Relaxed structures: Ta2WVP4

The amount of Se in Ta2WVP4 was varied, by putting it in place of one P atom (next to 3 Ta and 3 W) in cells of 32 and 8 atoms. In each cell the atoms and the lattice relaxed.

Se substituting for P (next to 3 Ta and 3 W) in Ta2WVP4 (P3m1), 6.25% Se, relaxed in PBEsol (VASP):
{"group": "P3m1", "cell": {"a": 6.475, "c": 12.932}, "sites": [["P", "1a", 0, 0, 0.1234], ["P", "1a", 0, 0, 0.6297], ["P", "1a", 0, 0, 0.8624], ["P", "3d", 0.0015, 0.5008, 0.1222], ["P", "3d", 0.0018, 0.5009, 0.6337], ["P", "3d", 0.5003, 0.0005, 0.383], ["P", "3d", 0.5004, 0.0008, 0.8622], ["Se", "1a", 0, 0, 0.3832], ["Ta", "1b", "1/3", "2/3", 0.2533], ["Ta", "1b", "1/3", "2/3", 0.9923], ["Ta", "3d", 0.3331, 0.1665, 0.993], ["Ta", "3d", 0.3393, 0.1697, 0.2507], ["V", "1b", "1/3", "2/3", 0.7473], ["V", "3d", 0.3317, 0.1658, 0.7465], ["W", "1b", "1/3", "2/3", 0.5068], ["W", "3d", 0.3458, 0.1729, 0.5092]]}

Se substituting for P (next to 3 Ta and 3 W) in Ta2WVP4 (P3m1), 25% Se, relaxed in PBEsol (VASP):
8
Lattice="3.2599 0 0 -1.6299 2.8231 0 0 0 13.0618" pbc="T T T"
P 0 1.882 1.547
Ta 0 0 3.191
Se 0 1.882 4.979
W 0 0 6.749
P 0 1.882 8.32
V 0 0 9.776
P 0 1.882 11.268
Ta 0 0 12.948
